Relaxed structures: GdLaRu4Si4

Biaxial strain was applied to GdLaRu4Si4 in the (010) plane. Positive strain is tensile. Indices refer to the conventional cell of the ordered crystal (Cmmm). On the tetragonal axes of the simpler crystal in which La and Gd aren't told apart, (010) is of the type {001}. The atoms and the rest of the lattice relaxed, so that the only stress is the imposed one.

GdLaRu4Si4 (Cmmm), -0.5% biaxial strain in the (010) plane, spin-polarized, relaxed in PBEsol (VASP):
{"group": "Cmmm", "cell": {"a": 5.876, "b": 9.725, "c": 5.874}, "sites": [["Gd", "2c", 0, 0.5, 0.5], ["La", "2a", 0, 0, 0], ["Ru", "8m", 0.25, 0.25, 0.2516], ["Si", "4i", 0, 0.366, 0], ["Si", "4j", 0, 0.1333, 0.5]]}

GdLaRu4Si4 (Cmmm), +0.5% biaxial strain in the (010) plane, spin-polarized, relaxed in PBEsol (VASP):
{"group": "Cmmm", "cell": {"a": 5.935, "b": 9.64, "c": 5.933}, "sites": [["Gd", "2c", 0, 0.5, 0.5], ["La", "2a", 0, 0, 0], ["Ru", "8m", 0.25, 0.25, 0.2516], ["Si", "4i", 0, 0.365, 0], ["Si", "4j", 0, 0.1344, 0.5]]}

GdLaRu4Si4 (Cmmm), +1% biaxial strain in the (010) plane, spin-polarized, relaxed in PBEsol (VASP):
{"group": "Cmmm", "cell": {"a": 5.964, "b": 9.6, "c": 5.962}, "sites": [["Gd", "2c", 0, 0.5, 0.5], ["La", "2a", 0, 0, 0], ["Ru", "8m", 0.25, 0.25, 0.2517], ["Si", "4i", 0, 0.3646, 0], ["Si", "4j", 0, 0.1349, 0.5]]}

GdLaRu4Si4 (Cmmm), +1% biaxial strain in the (010) plane, other dimensions held, spin-polarized, relaxed in PBEsol (VASP):
{"group": "Cmmm", "cell": {"a": 5.964, "b": 9.681, "c": 5.962}, "sites": [["Gd", "2c", 0, 0.5, 0.5], ["La", "2a", 0, 0, 0], ["Ru", "8m", 0.25, 0.25, 0.2516], ["Si", "4i", 0, 0.364, 0], ["Si", "4j", 0, 0.1354, 0.5]]}
